Relaxed structures: In2TeS4

In In2TeS4, every In atom was replaced by Al or Tl. Each began in the structure of In2TeS4, and the atoms and the lattice relaxed within its symmetry.

In2TeS4 (C2/m), relaxed in r2SCAN+D3(BJ) (VASP):
{"group": "C2/m", "cell": {"a": 12.161, "b": 3.9, "c": 9.194, "beta": 123.67}, "sites": [["In", "4i", 0.1098, 0.5, 0.3914], ["S", "4i", 0.095, 0.5, 0.8914], ["S", "4i", 0.1735, 0, 0.5951], ["Te", "2a", 0, 0, 0]]}

In2TeS4 (C2/m), relaxed in LDA (GPAW):
{"group": "C2/m", "cell": {"a": 11.745, "b": 3.851, "c": 8.862, "beta": 123.52}, "sites": [["In", "4i", 0.1069, 0.5, 0.3921], ["S", "4i", 0.1043, 0.5, 0.8981], ["S", "4i", 0.1747, 0, 0.6034], ["Te", "2a", 0, 0, 0]]}

In2TeS4 (C2/m), relaxed in BEEF-vdW (VASP):
{"group": "C2/m", "cell": {"a": 13.011, "b": 3.968, "c": 9.863, "beta": 125.27}, "sites": [["In", "4i", 0.115, 0.5, 0.3892], ["S", "4i", 0.0813, 0.5, 0.8884], ["S", "4i", 0.1734, 0, 0.5827], ["Te", "2a", 0, 0, 0]]}

In2TeS4 (C2/m), relaxed in r2SCAN+D4 (VASP):
{"group": "C2/m", "cell": {"a": 12.237, "b": 3.905, "c": 9.266, "beta": 123.84}, "sites": [["In", "4i", 0.1103, 0.5, 0.3909], ["S", "4i", 0.0935, 0.5, 0.8912], ["S", "4i", 0.1732, 0, 0.5931], ["Te", "2a", 0, 0, 0]]}

Al2TeS4 (C2/m), relaxed in rev-vdW-DF2 (VASP):
{"group": "C2/m", "cell": {"a": 12.05, "b": 3.741, "c": 8.854, "beta": 125.92}, "sites": [["Al", "4i", 0.1246, 0.5, 0.3997], ["S", "4i", 0.0841, 0.5, 0.8657], ["S", "4i", 0.1771, 0, 0.5872], ["Te", "2a", 0, 0, 0]]}

Al2TeS4 (C2/m), relaxed in LDA (GPAW):
{"group": "C2/m", "cell": {"a": 11.798, "b": 3.693, "c": 8.592, "beta": 125.73}, "sites": [["Al", "4i", 0.1237, 0.5, 0.3984], ["S", "4i", 0.0885, 0.5, 0.8704], ["S", "4i", 0.1765, 0, 0.5903], ["Te", "2a", 0, 0, 0]]}

Al2TeS4 (C2/m), relaxed in BEEF-vdW (VASP):
{"group": "C2/m", "cell": {"a": 12.899, "b": 3.765, "c": 9.457, "beta": 127.54}, "sites": [["Al", "4i", 0.1306, 0.5, 0.3984], ["S", "4i", 0.0674, 0.5, 0.8608], ["S", "4i", 0.178, 0, 0.5744], ["Te", "2a", 0, 0, 0]]}

Al2TeS4 (C2/m), relaxed in r2SCAN+D4 (VASP):
{"group": "C2/m", "cell": {"a": 12.172, "b": 3.725, "c": 8.981, "beta": 126.1}, "sites": [["Al", "4i", 0.1269, 0.5, 0.4], ["S", "4i", 0.0774, 0.5, 0.8623], ["S", "4i", 0.176, 0, 0.5813], ["Te", "2a", 0, 0, 0]]}

Tl2TeS4 (C2/m), unstable to distortion according to a learned potential, relaxed in rev-vdW-DF2 (VASP):
{"group": "C2/m", "cell": {"a": 12.047, "b": 3.937, "c": 9.448, "beta": 124.14}, "sites": [["S", "4i", 0.1018, 0.5, 0.9038], ["S", "4i", 0.1824, 0, 0.6158], ["Te", "2a", 0, 0, 0], ["Tl", "4i", 0.0977, 0.5, 0.3994]]}

Tl2TeS4 (C2/m), unstable to distortion according to a learned potential, relaxed in LDA (GPAW):
{"group": "C2/m", "cell": {"a": 11.703, "b": 3.869, "c": 9.166, "beta": 124.27}, "sites": [["S", "4i", 0.1062, 0.5, 0.9072], ["S", "4i", 0.1828, 0, 0.617], ["Te", "2a", 0, 0, 0], ["Tl", "4i", 0.0963, 0.5, 0.3989]]}

Tl2TeS4 (C2/m), unstable to distortion according to a learned potential, relaxed in BEEF-vdW (VASP):
{"group": "C2/m", "cell": {"a": 12.878, "b": 3.992, "c": 10.167, "beta": 124.71}, "sites": [["S", "4i", 0.0828, 0.5, 0.8954], ["S", "4i", 0.1756, 0, 0.5936], ["Te", "2a", 0, 0, 0], ["Tl", "4i", 0.1042, 0.5, 0.3933]]}

Tl2TeS4 (C2/m), unstable to distortion according to a learned potential, relaxed in r2SCAN+D4 (VASP):
{"group": "C2/m", "cell": {"a": 12.119, "b": 3.91, "c": 9.569, "beta": 123.78}, "sites": [["S", "4i", 0.0951, 0.5, 0.8977], ["S", "4i", 0.1781, 0, 0.6052], ["Te", "2a", 0, 0, 0], ["Tl", "4i", 0.0989, 0.5, 0.3963]]}

Tl2TeS4 (C2/m), unstable to distortion according to a learned potential, relaxed in HSE06+D3 (VASP):
{"group": "C2/m", "cell": {"a": 12.47, "b": 3.894, "c": 9.829, "beta": 124.6}, "sites": [["S", "4i", 0.0866, 0.5, 0.8957], ["S", "4i", 0.1748, 0, 0.5921], ["Te", "2a", 0, 0, 0], ["Tl", "4i", 0.1028, 0.5, 0.3913]]}

Al2TeS4 (C2/m), held on the lattice of In2TeS4, relaxed in r2SCAN+D3(BJ) (VASP):
{"group": "C2/m", "cell": {"a": 12.161, "b": 3.9, "c": 9.195, "beta": 123.67}, "sites": [["Al", "4i", 0.131, 0.5, 0.4015], ["S", "4i", 0.0621, 0.5, 0.8503], ["S", "4i", 0.1681, 0, 0.5652], ["Te", "2a", 0, 0, 0]]}

Al2TeS4 (C2/m), held on the lattice of In2TeS4, relaxed in rev-vdW-DF2 (VASP):
{"group": "C2/m", "cell": {"a": 12.113, "b": 3.921, "c": 9.144, "beta": 123.68}, "sites": [["Al", "4i", 0.129, 0.5, 0.4007], ["S", "4i", 0.0678, 0.5, 0.8534], ["S", "4i", 0.1689, 0, 0.5692], ["Te", "2a", 0, 0, 0]]}

Al2TeS4 (C2/m), held on the lattice of In2TeS4, relaxed in LDA (GPAW):
{"group": "C2/m", "cell": {"a": 11.743, "b": 3.851, "c": 8.862, "beta": 123.5}, "sites": [["Al", "4i", 0.1268, 0.5, 0.3995], ["S", "4i", 0.0745, 0.5, 0.859], ["S", "4i", 0.1676, 0, 0.5726], ["Te", "2a", 0, 0, 0]]}

Al2TeS4 (C2/m), held on the lattice of In2TeS4, relaxed in BEEF-vdW (VASP):
{"group": "C2/m", "cell": {"a": 13.013, "b": 3.968, "c": 9.862, "beta": 125.24}, "sites": [["Al", "4i", 0.1359, 0.5, 0.398], ["S", "4i", 0.048, 0.5, 0.8487], ["S", "4i", 0.1677, 0, 0.5512], ["Te", "2a", 0, 0, 0]]}

Al2TeS4 (C2/m), held on the lattice of In2TeS4, relaxed in r2SCAN+D4 (VASP):
{"group": "C2/m", "cell": {"a": 12.234, "b": 3.904, "c": 9.268, "beta": 123.82}, "sites": [["Al", "4i", 0.1315, 0.5, 0.4009], ["S", "4i", 0.0605, 0.5, 0.8502], ["S", "4i", 0.1676, 0, 0.5631], ["Te", "2a", 0, 0, 0]]}

Al2TeS4 (C2/m), held on the lattice of In2TeS4, relaxed in HSE06+D3 (VASP):
{"group": "C2/m", "cell": {"a": 12.575, "b": 3.886, "c": 9.55, "beta": 124.74}, "sites": [["Al", "4i", 0.1335, 0.5, 0.3978], ["S", "4i", 0.0535, 0.5, 0.8521], ["S", "4i", 0.1668, 0, 0.5561], ["Te", "2a", 0, 0, 0]]}
